Relaxed structures: MgLaAg

In MgLaAg, one Ag atom in 9 (next to 3 La and 6 Mg) was replaced by Cd or Pt. All runs used one cell of 27 atoms, in which the atoms and the lattice relaxed.

MgLaAg (P31m), relaxed in r2SCAN (VASP):
{"group": "P31m", "cell": {"a": 7.922, "c": 4.346}, "sites": [["Ag", "1a", 0, 0, 0.0001], ["Ag", "2b", "1/3", "2/3", 0.5], ["La", "3c", 0, 0.4174, 0.9999], ["Mg", "3c", 0, 0.7653, 0.5]]}

MgLaAg (started in P31m), relaxed in PBEsol (VASP):
{"group": "P-62m", "cell": {"a": 7.759, "c": 4.345}, "sites": [["Ag", "1b", 0, 0, 0.5], ["Ag", "2c", "1/3", "2/3", 0], ["La", "3g", 0, 0.4177, 0.5], ["Mg", "3f", 0, 0.7624, 0]]}

MgLaAg (P31m), relaxed in SG4 (VASP):
{"group": "P31m", "cell": {"a": 7.768, "c": 4.351}, "sites": [["Ag", "1a", 0, 0, 0.0001], ["Ag", "2b", "1/3", "2/3", 0.4999], ["La", "3c", 0, 0.4176, 0], ["Mg", "3c", 0, 0.7624, 0.5]]}

Cd substituting for Ag (next to 3 La and 6 Mg) in MgLaAg (P31m), 1 in 9, relaxed in r2SCAN (VASP):
{"group": "R3m", "cell": {"a": 13.725, "c": 13.13}, "sites": [["Ag", "3a", 0, 0, 0.3352], ["Ag", "3a", 0, 0, 0.6651], ["Ag", "18c", 0.0001, 0.334, 0.5], ["Cd", "3a", 0, 0, 0.9992], ["La", "9b", 0.0527, 0.5264, 0.3325], ["La", "9b", 0.053, 0.5265, 0.6676], ["La", "9b", 0.0559, 0.528, 0.0002], ["Mg", "9b", 0.157, 0.0785, 0.501], ["Mg", "9b", 0.1583, 0.0791, 0.1707], ["Mg", "9b", 0.1585, 0.0792, 0.8281]]}

Cd substituting for Ag (next to 3 La and 6 Mg) in MgLaAg (P31m), 1 in 9, relaxed in PBEsol (VASP):
{"group": "R3m", "cell": {"a": 13.356, "c": 13.273}, "sites": [["Ag", "3a", 0, 0, 0.3348], ["Ag", "3a", 0, 0, 0.6656], ["Ag", "18c", 0.0002, 0.3339, 0.5], ["Cd", "3a", 0, 0, 0.9993], ["La", "9b", 0.0517, 0.5258, 0.6677], ["La", "9b", 0.0526, 0.5263, 0.3325], ["La", "9b", 0.0553, 0.5277, 0], ["Mg", "9b", 0.1582, 0.0791, 0.501], ["Mg", "9b", 0.1597, 0.0798, 0.1701], ["Mg", "9b", 0.1599, 0.0799, 0.8288]]}

Cd substituting for Ag (next to 3 La and 6 Mg) in MgLaAg (P31m), 1 in 9, relaxed in SG4 (VASP):
{"group": "R3m", "cell": {"a": 13.401, "c": 13.241}, "sites": [["Ag", "3a", 0, 0, 0.3348], ["Ag", "3a", 0, 0, 0.6655], ["Ag", "18c", 0.0002, 0.3338, 0.5], ["Cd", "3a", 0, 0, 0.9993], ["La", "9b", 0.052, 0.526, 0.6677], ["La", "9b", 0.0528, 0.5264, 0.3325], ["La", "9b", 0.0554, 0.5277, 0], ["Mg", "9b", 0.1584, 0.0792, 0.5009], ["Mg", "9b", 0.1598, 0.0799, 0.1702], ["Mg", "9b", 0.16, 0.08, 0.8288]]}

Pt substituting for Ag (next to 3 La and 6 Mg) in MgLaAg (P31m), 1 in 9, relaxed in r2SCAN (VASP):
{"group": "R3m", "cell": {"a": 13.644, "c": 13.039}, "sites": [["Ag", "3a", 0, 0, 0.334], ["Ag", "3a", 0, 0, 0.6645], ["Ag", "18c", 0.0014, 0.3343, 0.8335], ["La", "9b", 0.0515, 0.5257, 0.0021], ["La", "9b", 0.0562, 0.5281, 0.3326], ["La", "9b", 0.0653, 0.5327, 0.6659], ["Mg", "9b", 0.1521, 0.0761, 0.8368], ["Mg", "9b", 0.1535, 0.0768, 0.1648], ["Mg", "9b", 0.1581, 0.0791, 0.498], ["Pt", "3a", 0, 0, 0.0003]]}

Pt substituting for Ag (next to 3 La and 6 Mg) in MgLaAg (P31m), 1 in 9, relaxed in PBEsol (VASP):
{"group": "R3m", "cell": {"a": 13.37, "c": 13.037}, "sites": [["Ag", "3a", 0, 0, 0.3341], ["Ag", "3a", 0, 0, 0.6642], ["Ag", "18c", 0.0014, 0.3338, 0.8335], ["La", "9b", 0.0518, 0.5259, 0.0018], ["La", "9b", 0.0558, 0.5279, 0.3324], ["La", "9b", 0.0654, 0.5327, 0.6663], ["Mg", "9b", 0.1544, 0.0772, 0.836], ["Mg", "9b", 0.156, 0.078, 0.1657], ["Mg", "9b", 0.1602, 0.0801, 0.4979], ["Pt", "3a", 0, 0, 0.0006]]}

Pt substituting for Ag (next to 3 La and 6 Mg) in MgLaAg (P31m), 1 in 9, relaxed in SG4 (VASP):
{"group": "R3m", "cell": {"a": 13.376, "c": 13.066}, "sites": [["Ag", "3a", 0, 0, 0.3341], ["Ag", "3a", 0, 0, 0.6643], ["Ag", "18c", 0.0014, 0.3338, 0.8335], ["La", "9b", 0.0518, 0.5259, 0.0018], ["La", "9b", 0.0557, 0.5279, 0.3324], ["La", "9b", 0.0655, 0.5327, 0.6663], ["Mg", "9b", 0.1543, 0.0772, 0.8361], ["Mg", "9b", 0.1559, 0.078, 0.1656], ["Mg", "9b", 0.1602, 0.0801, 0.498], ["Pt", "3a", 0, 0, 0.0006]]}
